Relaxed structures: Be3ZnO4

In Be3ZnO4, every Be atom was replaced by Mg or Sr. Each began in the structure of Be3ZnO4, and the atoms and the lattice relaxed within its symmetry.

Sr3ZnO4 (I-42m), unstable to distortion according to a learned potential, relaxed in PBEsol (Quantum ESPRESSO):
{"group": "I-42m", "cell": {"a": 5.936, "c": 7.373}, "sites": [["O", "8i", 0.2254, 0.2254, 0.0944], ["Sr", "2b", 0, 0, 0.5], ["Sr", "4d", 0, 0.5, 0.25], ["Zn", "2a", 0, 0, 0]]}
